Relaxed structures: WMoS2Se2

In WMoS2Se2, one Se atom in 12 (site 1 of 4) was replaced by P, I or Bi. All runs used one cell of 36 atoms, in which the atoms and the lattice relaxed.

WMoS2Se2 (P3m1), relaxed in PBE+D3(BJ) (VASP):
{"group": "P3m1", "cell": {"a": 3.212, "c": 24.893}, "sites": [["Mo", "1a", 0, 0, 0.373], ["Mo", "1a", 0, 0, 0.8721], ["S", "1a", 0, 0, 0.0604], ["S", "1a", 0, 0, 0.1854], ["S", "1a", 0, 0, 0.694], ["S", "1c", "2/3", "1/3", 0.8106], ["Se", "1a", 0, 0, 0.5628], ["Se", "1c", "2/3", "1/3", 0.3047], ["Se", "1c", "2/3", "1/3", 0.4413], ["Se", "1c", "2/3", "1/3", 0.9408], ["W", "1c", "2/3", "1/3", 0.1229], ["W", "1c", "2/3", "1/3", 0.632]]}

P substituting for Se (site 1 of 4) in WMoS2Se2 (P3m1), 1 in 12, spin-polarized, relaxed in PBE+D3(BJ) (VASP):
{"group": "P31m", "cell": {"a": 5.565, "c": 24.593}, "sites": [["Mo", "3c", 0, 0.33, 0.3771], ["Mo", "3c", 0, 0.3333, 0.8703], ["P", "1a", 0, 0, 0.44], ["S", "1a", 0, 0, 0.8083], ["S", "2b", "1/3", "2/3", 0.8083], ["S", "3c", 0, 0.3333, 0.0609], ["S", "3c", 0, 0.3334, 0.1873], ["S", "3c", 0, 0.334, 0.6921], ["Se", "1a", 0, 0, 0.3072], ["Se", "1a", 0, 0, 0.9399], ["Se", "2b", "1/3", "2/3", 0.3078], ["Se", "2b", "1/3", "2/3", 0.4453], ["Se", "2b", "1/3", "2/3", 0.9399], ["Se", "3c", 0, 0.331, 0.5594], ["W", "1a", 0, 0, 0.1241], ["W", "1a", 0, 0, 0.6298], ["W", "2b", "1/3", "2/3", 0.1241], ["W", "2b", "1/3", "2/3", 0.6293]]}

I substituting for Se (site 1 of 4) in WMoS2Se2 (P3m1), 1 in 12, spin-polarized, relaxed in PBE+D3(BJ) (VASP):
{"group": "P31m", "cell": {"a": 5.567, "c": 25.12}, "sites": [["I", "1a", 0, 0, 0.4486], ["Mo", "3c", 0, 0.3333, 0.8729], ["Mo", "3c", 0, 0.34, 0.3691], ["S", "1a", 0, 0, 0.812], ["S", "2b", "1/3", "2/3", 0.812], ["S", "3c", 0, 0.3328, 0.6966], ["S", "3c", 0, 0.3331, 0.1832], ["S", "3c", 0, 0.3333, 0.0593], ["Se", "1a", 0, 0, 0.3026], ["Se", "1a", 0, 0, 0.941], ["Se", "2b", "1/3", "2/3", 0.3006], ["Se", "2b", "1/3", "2/3", 0.4382], ["Se", "2b", "1/3", "2/3", 0.941], ["Se", "3c", 0, 0.3352, 0.5666], ["W", "1a", 0, 0, 0.1212], ["W", "1a", 0, 0, 0.6349], ["W", "2b", "1/3", "2/3", 0.1213], ["W", "2b", "1/3", "2/3", 0.6353]]}

Bi substituting for Se (site 1 of 4) in WMoS2Se2 (P3m1), 1 in 12, spin-polarized, relaxed in PBE+D3(BJ) (VASP):
{"group": "P31m", "cell": {"a": 5.558, "c": 25.279}, "sites": [["Bi", "1a", 0, 0, 0.5465], ["Mo", "3c", 0, 0.6633, 0.6334], ["Mo", "3c", 0, 0.6667, 0.1267], ["S", "1a", 0, 0, 0.1872], ["S", "2b", "1/3", "2/3", 0.1872], ["S", "3c", 0, 0.6666, 0.9412], ["S", "3c", 0, 0.6668, 0.818], ["S", "3c", 0, 0.6675, 0.3019], ["Se", "1a", 0, 0, 0.0589], ["Se", "1a", 0, 0, 0.6989], ["Se", "2b", "1/3", "2/3", 0.0589], ["Se", "2b", "1/3", "2/3", 0.5647], ["Se", "2b", "1/3", "2/3", 0.7009], ["Se", "3c", 0, 0.6644, 0.4313], ["W", "1a", 0, 0, 0.3634], ["W", "1a", 0, 0, 0.8797], ["W", "2b", "1/3", "2/3", 0.3627], ["W", "2b", "1/3", "2/3", 0.8796]]}
